Crystal record: Ti3Mo3Co7 (R3m)

This crystal was built from Nb3Mo3Co7 (R3m; itself made from Mo6Co7 by substitution) by replacing Nb by Ti.

We optimised the atoms and lattice with plane-wave LDA, keeping the symmetry. For comparison we relaxed it with the machine-learned potential MACE-MPA-0 and r2SCAN.

Computing times, on virtual CPUs of a shared Intel Xeon (Granite Rapids) server
Method | k-points | One run
LDA | 8×8×8 | 79 s on 6 CPUs
r2SCAN | 8×8×8 | 3 min on 2 CPUs
MACE-MPA-0 | n/a | under 1 s on 1 CPU
One run is the wall time to compute the 13-atom cell from scratch, at fixed geometry with those k-points, plus any analysis of its bands, orbitals and charges, which differs between methods.

The density of states is a broadened average over interpolated bands, and can be 20% or more from the value at the Fermi level itself. The properties listed below are for a state with no moment on Co.

The crystal is trigonal, R3m (No. 160, hexagonal axes), with a = 4.671 Å, c = 24.774 Å. Its sites are Co 9b (0.3332, 0.1666, 0.0766), 9b (0.3339, 0.1670, 0.2569), 3a (0, 0, 0.0007); Ti 3a (0, 0, 0.3449), 3a (0, 0, 0.8351), 3a (0, 0, 0.6534); Mo 3a (0, 0, 0.1653), 3a (0, 0, 0.5487), 3a (0, 0, 0.4513).

At 0 K, MACE-MPA-0 finds no imaginary vibration in a supercell of 52 atoms.

Formation energy (eV/atom): LDA gives −0.310, MACE-MPA-0 gives −0.208, r2SCAN gives −0.097
Volume per atom (Å³): LDA gives 12.00, MACE-MPA-0 gives 12.80, r2SCAN gives 12.50
Bulk modulus (GPa): MACE-MPA-0 gives 195
Density of states within 0.4 eV of E_F (states/eV per atom): LDA gives 1.17, r2SCAN gives 1.13

It has no band gap in LDA.